Relaxed structures: CsRhSe2

One point defect at a time was put into CsRhSe2: Se vacancy (site 1 of 2); Cs vacancy; Cu interstitial. The perfect cell has 28 atoms. Its lattice was held, and the atoms relaxed.

CsRhSe2 (R3m), relaxed in PBEsol (Quantum ESPRESSO):
{"group": "R3m", "cell": {"a": 3.886, "c": 22.593}, "sites": [["Cs", "3a", 0, 0, 0.9996], ["Rh", "3a", 0, 0, 0.1701], ["Se", "3a", 0, 0, 0.5533], ["Se", "3a", 0, 0, 0.7854]]}

A neutral Se vacancy (site 1 of 2) in CsRhSe2 (R3m), 28-atom cell, relaxed in r2SCAN (VASP):
{"group": "R3", "cell": {"a": 10.322, "c": 23.377}, "sites": [["Cs", "3a", 0, 0, 0.5701], ["Cs", "9b", 0.0447, 0.2331, 0.2377], ["Cs", "9b", 0.1441, 0.7164, 0.5724], ["Rh", "3a", 0, 0, 0.7408], ["Rh", "9b", 0.0477, 0.2393, 0.4078], ["Rh", "9b", 0.143, 0.714, 0.7398], ["Se", "3a", 0, 0, 0.3565], ["Se", "9b", 0.0467, 0.2336, 0.0245], ["Se", "9b", 0.0495, 0.2398, 0.7918], ["Se", "9b", 0.1421, 0.7161, 0.1251], ["Se", "9b", 0.145, 0.7164, 0.3565]]}

A neutral Se vacancy (site 1 of 2) in CsRhSe2 (R3m), 28-atom cell, relaxed in PBEsol (Quantum ESPRESSO):
{"group": "R3", "cell": {"a": 10.28, "c": 22.593}, "sites": [["Cs", "3a", 0, 0, 0.2834], ["Cs", "9b", 0.0444, 0.2322, 0.9515], ["Cs", "9b", 0.1441, 0.7164, 0.2856], ["Rh", "3a", 0, 0, 0.4555], ["Rh", "9b", 0.0481, 0.2394, 0.1224], ["Rh", "9b", 0.1439, 0.7138, 0.4547], ["Se", "3a", 0, 0, 0.0715], ["Se", "9b", 0.0466, 0.2337, 0.7391], ["Se", "9b", 0.0497, 0.2402, 0.5059], ["Se", "9b", 0.1423, 0.7166, 0.8392], ["Se", "9b", 0.1441, 0.7155, 0.0715]]}

A neutral Cs vacancy in CsRhSe2 (R3m), 28-atom cell, relaxed in r2SCAN (VASP):
{"group": "R3", "cell": {"a": 10.322, "c": 23.377}, "sites": [["Cs", "9b", 0.059, 0.2531, 0.667], ["Cs", "9b", 0.1392, 0.7226, 0.0003], ["Rh", "3a", 0, 0, 0.1709], ["Rh", "9b", 0.0478, 0.2383, 0.8354], ["Rh", "9b", 0.1412, 0.7133, 0.1704], ["Se", "3a", 0, 0, 0.5548], ["Se", "3a", 0, 0, 0.7834], ["Se", "9b", 0.048, 0.239, 0.2203], ["Se", "9b", 0.0481, 0.2368, 0.4518], ["Se", "9b", 0.1442, 0.7124, 0.7858], ["Se", "9b", 0.1458, 0.7125, 0.5523]]}

A neutral Cs vacancy in CsRhSe2 (R3m), 28-atom cell, relaxed in PBEsol (Quantum ESPRESSO):
{"group": "R3", "cell": {"a": 10.28, "c": 22.593}, "sites": [["Cs", "9b", 0.0584, 0.2524, 0.6662], ["Cs", "9b", 0.1392, 0.722, 0.9995], ["Rh", "3a", 0, 0, 0.1713], ["Rh", "9b", 0.0477, 0.2385, 0.8356], ["Rh", "9b", 0.1413, 0.7132, 0.1709], ["Se", "3a", 0, 0, 0.5549], ["Se", "3a", 0, 0, 0.7838], ["Se", "9b", 0.0477, 0.2365, 0.4522], ["Se", "9b", 0.048, 0.239, 0.2202], ["Se", "9b", 0.1438, 0.7125, 0.7861], ["Se", "9b", 0.1461, 0.7125, 0.5524]]}

A neutral Cu interstitial in CsRhSe2 (R3m), 28-atom cell, spin-polarized, relaxed in r2SCAN (VASP):
{"group": "R3", "cell": {"a": 10.322, "c": 23.377}, "sites": [["Cs", "3a", 0, 0, 0.5706], ["Cs", "9b", 0.0496, 0.2367, 0.2374], ["Cs", "9b", 0.141, 0.7168, 0.5673], ["Cu", "3a", 0, 0, 0.0133], ["Rh", "3a", 0, 0, 0.7402], ["Rh", "9b", 0.0505, 0.2382, 0.408], ["Rh", "9b", 0.139, 0.7151, 0.7396], ["Se", "3a", 0, 0, 0.1251], ["Se", "3a", 0, 0, 0.3563], ["Se", "9b", 0.0492, 0.239, 0.7902], ["Se", "9b", 0.0492, 0.2469, 0.0174], ["Se", "9b", 0.1437, 0.7149, 0.3553], ["Se", "9b", 0.1442, 0.7183, 0.124]]}

A neutral Cu interstitial in CsRhSe2 (R3m), 28-atom cell, spin-polarized, relaxed in PBEsol (Quantum ESPRESSO):
{"group": "R3", "cell": {"a": 10.28, "c": 22.593}, "sites": [["Cs", "3a", 0, 0, 0.2838], ["Cs", "9b", 0.0497, 0.2372, 0.9511], ["Cs", "9b", 0.141, 0.7168, 0.2805], ["Cu", "3a", 0, 0, 0.726], ["Rh", "3a", 0, 0, 0.455], ["Rh", "9b", 0.051, 0.2383, 0.1228], ["Rh", "9b", 0.1404, 0.7149, 0.4542], ["Se", "3a", 0, 0, 0.0712], ["Se", "3a", 0, 0, 0.8399], ["Se", "9b", 0.0488, 0.2391, 0.5045], ["Se", "9b", 0.0492, 0.2473, 0.7325], ["Se", "9b", 0.1433, 0.7142, 0.0701], ["Se", "9b", 0.1444, 0.7187, 0.8381]]}
